Relaxed structures: PdCu3

Biaxial strain was applied to PdCu3 in the (001) plane. Positive strain is tensile. The atoms and the rest of the lattice relaxed, so that the only stress is the imposed one.

PdCu3 (Pm-3m), -2% biaxial strain in the (001) plane, relaxed in PBEsol (VASP):
{"group": "P4/mmm", "cell": {"a": 3.583, "c": 3.753}, "sites": [["Cu", "1c", 0.5, 0.5, 0], ["Cu", "2e", 0, 0.5, 0.5], ["Pd", "1a", 0, 0, 0]]}

PdCu3 (Pm-3m), -2% biaxial strain in the (001) plane, relaxed in LDA (GPAW):
{"group": "P4/mmm", "cell": {"a": 3.543, "c": 3.714}, "sites": [["Cu", "1c", 0.5, 0.5, 0], ["Cu", "2e", 0, 0.5, 0.5], ["Pd", "1a", 0, 0, 0]]}

PdCu3 (Pm-3m), -1% biaxial strain in the (001) plane, relaxed in PBEsol (VASP):
{"group": "P4/mmm", "cell": {"a": 3.619, "c": 3.705}, "sites": [["Cu", "1c", 0.5, 0.5, 0], ["Cu", "2e", 0, 0.5, 0.5], ["Pd", "1a", 0, 0, 0]]}

PdCu3 (Pm-3m), -1% biaxial strain in the (001) plane, relaxed in LDA (GPAW):
{"group": "P4/mmm", "cell": {"a": 3.579, "c": 3.665}, "sites": [["Cu", "1c", 0.5, 0.5, 0], ["Cu", "2e", 0, 0.5, 0.5], ["Pd", "1a", 0, 0, 0]]}

PdCu3 (Pm-3m), +1% biaxial strain in the (001) plane, relaxed in PBEsol (VASP):
{"group": "P4/mmm", "cell": {"a": 3.693, "c": 3.606}, "sites": [["Cu", "1c", 0.5, 0.5, 0], ["Cu", "2e", 0, 0.5, 0.5], ["Pd", "1a", 0, 0, 0]]}

PdCu3 (Pm-3m), +1% biaxial strain in the (001) plane, relaxed in LDA (GPAW):
{"group": "P4/mmm", "cell": {"a": 3.651, "c": 3.563}, "sites": [["Cu", "1c", 0.5, 0.5, 0], ["Cu", "2e", 0, 0.5, 0.5], ["Pd", "1a", 0, 0, 0]]}

PdCu3 (Pm-3m), +2% biaxial strain in the (001) plane, relaxed in PBEsol (VASP):
{"group": "P4/mmm", "cell": {"a": 3.729, "c": 3.55}, "sites": [["Cu", "1c", 0.5, 0.5, 0], ["Cu", "2e", 0, 0.5, 0.5], ["Pd", "1a", 0, 0, 0]]}

PdCu3 (Pm-3m), +2% biaxial strain in the (001) plane, relaxed in LDA (GPAW):
{"group": "P4/mmm", "cell": {"a": 3.687, "c": 3.509}, "sites": [["Cu", "1c", 0.5, 0.5, 0], ["Cu", "2e", 0, 0.5, 0.5], ["Pd", "1a", 0, 0, 0]]}

PdCu3 (Pm-3m), +2% biaxial strain in the (001) plane, relaxed in r2SCAN (VASP):
{"group": "P4/mmm", "cell": {"a": 3.751, "c": 3.567}, "sites": [["Cu", "1c", 0.5, 0.5, 0], ["Cu", "2e", 0, 0.5, 0.5], ["Pd", "1a", 0, 0, 0]]}

PdCu3 (Pm-3m), +2% biaxial strain in the (001) plane, other dimensions held, relaxed in PBEsol (VASP):
{"group": "P4/mmm", "cell": {"a": 3.729, "c": 3.656}, "sites": [["Cu", "1c", 0.5, 0.5, 0], ["Cu", "2e", 0, 0.5, 0.5], ["Pd", "1a", 0, 0, 0]]}

PdCu3 (Pm-3m), +2% biaxial strain in the (001) plane, other dimensions held, relaxed in LDA (GPAW):
{"group": "P4/mmm", "cell": {"a": 3.687, "c": 3.615}, "sites": [["Cu", "1c", 0.5, 0.5, 0], ["Cu", "2e", 0, 0.5, 0.5], ["Pd", "1a", 0, 0, 0]]}
